Relaxed structures: NiSeS

Films of NiSeS with (001) faces were cut to different thicknesses. Each has the bulk's composition, and bare surfaces. The in-plane lattice was held at the bulk's, and all atoms relaxed.

The (001) surface of NiSeS (P21/c), 5.7 Å film, relaxed in PBEsol (GPAW):
12
Lattice="5.6593 0 0 0 5.7362 0 0 0 17.2628" pbc="T T F"
Se 2.089 2.157 6.375
S 4.941 0.767 6.632
Ni 0.049 2.845 7.282
Ni 2.887 0.158 7.357
S 0.659 5.155 7.644
Se 3.521 3.602 7.703
S 3.489 0.653 9.618
Se 0.692 2.206 9.56
Ni 0.058 5.65 9.906
Ni 2.879 2.963 9.981
S 2.112 5.041 10.631
Se 4.919 3.651 10.888

The (001) surface of NiSeS (P21/c), 8.6 Å film, relaxed in PBEsol (GPAW):
18
Lattice="5.6593 0 0 0 5.7362 0 0 0 20.1185" pbc="T T F"
Se 2.062 2.178 6.35
S 4.913 0.727 6.635
Ni 5.648 2.829 7.218
Ni 2.826 0.149 7.345
Se 3.469 3.592 7.709
S 0.608 5.158 7.661
Se 0.69 2.211 9.385
S 3.46 0.681 9.49
Ni 0 0.048 10.059
Ni 2.83 2.916 10.059
S 2.199 5.15 10.629
Se 4.97 3.621 10.733
Se 2.19 2.24 12.41
S 5.052 0.674 12.458
Ni 2.833 5.683 12.773
Ni 0.011 3.003 12.9
S 0.747 5.104 13.484
Se 3.598 3.654 13.769

The (001) surface of NiSeS (P21/c), 11.4 Å film, relaxed in PBEsol (GPAW):
24
Lattice="5.6593 0 0 0 5.7362 0 0 0 22.9743" pbc="T T F"
Se 2.068 2.151 6.335
S 4.919 0.731 6.63
Ni 0.006 2.826 7.22
Ni 2.836 0.139 7.358
S 0.635 5.145 7.631
Se 3.486 3.59 7.678
Se 0.715 2.216 9.365
S 3.484 0.658 9.49
Ni 2.879 2.901 10
Ni 0.04 0.053 10.097
S 2.229 5.157 10.678
Se 5 3.618 10.751
Se 2.17 2.238 12.223
S 5.059 0.699 12.296
Ni 2.87 0.066 12.877
Ni 0.049 2.955 12.974
S 0.654 5.197 13.484
Se 3.545 3.64 13.609
S 3.464 0.71 15.343
Se 0.656 2.265 15.296
Ni 0.006 5.716 15.617
Ni 2.836 3.029 15.754
S 2.089 5.124 16.345
Se 4.898 3.705 16.64
